Relaxed structures: C3Cl3N3

In C3Cl3N3, every Cl atom was replaced by Br or I. Each began in the structure of C3Cl3N3, and the atoms and the lattice relaxed within its symmetry.

C3Cl3N3 (C2/c), relaxed in rVV10:
{"group": "C2/c", "cell": {"a": 12.772, "b": 7.361, "c": 7.369, "beta": 120.11}, "sites": [["C", "4e", 0, 0.1499, 0.25], ["C", "8f", 0.0909, 0.4131, 0.2615], ["Cl", "4e", 0, 0.0844, 0.75], ["Cl", "8f", 0.2116, 0.4689, 0.7762], ["N", "4e", 0, 0.4874, 0.75], ["N", "8f", 0.0966, 0.2318, 0.2611]]}

C3Cl3N3 (C2/c), relaxed in HSE06+D3(BJ):
{"group": "C2/c", "cell": {"a": 12.867, "b": 7.416, "c": 7.565, "beta": 119.62}, "sites": [["C", "4e", 0, 0.153, 0.75], ["C", "8f", 0.0891, 0.4115, 0.7607], ["Cl", "4e", 0, 0.0762, 0.25], ["Cl", "8f", 0.2071, 0.4732, 0.2744], ["N", "4e", 0, 0.4911, 0.25], ["N", "8f", 0.0946, 0.2336, 0.7606]]}

C3Br3N3 (C2/c), relaxed in HSE06+D3(BJ):
{"group": "C2/c", "cell": {"a": 13.154, "b": 7.554, "c": 7.851, "beta": 118.93}, "sites": [["Br", "4e", 0, 0.0966, 0.25], ["Br", "8f", 0.2115, 0.4715, 0.2656], ["C", "4e", 0, 0.1502, 0.75], ["C", "8f", 0.0862, 0.4047, 0.7562], ["N", "4e", 0, 0.5, 0.75], ["N", "8f", 0.0913, 0.2299, 0.7558]]}

C3I3N3 (started in R-3c), relaxed in HSE06+D3(BJ):
{"group": "C2/c", "cell": {"a": 13.569, "b": 7.833, "c": 8.53, "beta": 121.97}, "sites": [["C", "4e", 0, 0.0853, 0.75], ["C", "8f", 0.0824, 0.3324, 0.75], ["I", "4e", 0, 0.18, 0.25], ["I", "8f", 0.215, 0.4651, 0.75], ["N", "4e", 0, 0.4235, 0.75], ["N", "8f", 0.0868, 0.1633, 0.75]]}

C3Br3N3 (C2/c), held on the lattice of C3Cl3N3, relaxed in rVV10:
{"group": "C2/c", "cell": {"a": 12.767, "b": 7.361, "c": 7.372, "beta": 120.1}, "sites": [["Br", "4e", 0, 0.1081, 0.25], ["Br", "8f", 0.2215, 0.4575, 0.2695], ["C", "4e", 0, 0.1492, 0.75], ["C", "8f", 0.0901, 0.413, 0.7577], ["N", "4e", 0, 0.4884, 0.25], ["N", "8f", 0.095, 0.2319, 0.7563]]}

C3Br3N3 (C2/c), held on the lattice of C3Cl3N3, relaxed in HSE06+D3(BJ):
{"group": "C2/c", "cell": {"a": 12.864, "b": 7.416, "c": 7.564, "beta": 119.64}, "sites": [["Br", "4e", 0, 0.0982, 0.25], ["Br", "8f", 0.2166, 0.4619, 0.2688], ["C", "4e", 0, 0.1527, 0.75], ["C", "8f", 0.0885, 0.4119, 0.7574], ["N", "4e", 0, 0.4913, 0.25], ["N", "8f", 0.0933, 0.234, 0.7564]]}
